Tetragonal NbV2Ge2 from first principles

The starting structure is that of Nb3Si2 (P4/mbm), with the Nb on one of its sites replaced by V, and Si replaced by Ge.

VASP relaxed the atoms and the lattice in PBE, with PBE PAW potentials (V_pv, Ge_d, Nb_pv), a 520 eV cutoff, Gaussian smearing of 0.1 eV and 4×4×8 k-points along the computed cell's own vectors. The spins are collinear and spin–orbit coupling is left out, so no moment has an orbital part. An atom's moment is the part within a sphere round it, so the atoms' moments needn't add up to the cell's.

Computing times, on virtual CPUs of a shared Intel Xeon server
Method | k-points | Work | Runs | Total CPU time
PBE (VASP) | 4×4×8 | 1 cell of 10 atoms, relaxed | 6 | 5.3 h
A total includes any relaxation, mostly from another method's geometry, and further runs for band edges, spin states, other properties or references, whose cells and meshes can differ.

The PBE formation energy is against the pure elements, each relaxed by the same method, and has no fitted corrections. In a test on known compounds, such values lay typically 0.05 eV per atom from measured enthalpies, and over 0.18 in one case of ten. It doesn't show whether the crystal is stable against other compounds.

The crystal is tetragonal (P4/mbm). Its 10-atom cell in JSON:
{"lattice_angstrom": [[6.8128, 0.0, 0.0], [0.0, 6.8128, 0.0], [0.0, 0.0, 3.2697]], "species": ["V", "V", "V", "V", "Ge", "Ge", "Ge", "Ge", "Nb", "Nb"], "fractional": [[0.6625, 0.1625, 0.5], [0.3375, 0.8375, 0.5], [0.1625, 0.3375, 0.5], [0.8375, 0.6625, 0.5], [0.1352, 0.6352, 0.0], [0.8648, 0.3648, 0.0], [0.6352, 0.8648, 0.0], [0.3648, 0.1352, 0.0], [0.5, 0.5, 0.0], [0.0, 0.0, 0.0]]}

Spin moments in μB, in the same order of atoms:
PBE: 0.00 0.00 0.00 0.00 0.00 0.00 0.00 0.00 0.00 0.00

Net spin moment of the 10-atom cell: PBE gives 0.00 μB
Formation energy: PBE gives −0.267 eV/atom
Volume: PBE gives 15.18 Å³ per atom

In PBE the state given has no atom with a moment of 0.1 μB or more, and no gap or one of under 0.1 eV. Its spins started with sizes of 2.5 μB on V. The crystal was first relaxed from a start with parallel spins, and two other patterns of signs were then tried at that geometry. Both ended with much the same moments as the first. An order that wasn't tried may lie lower. The relaxation kept the symmetry of the atoms and their starting spins. Any distortions of under 0.02 Å were then averaged out.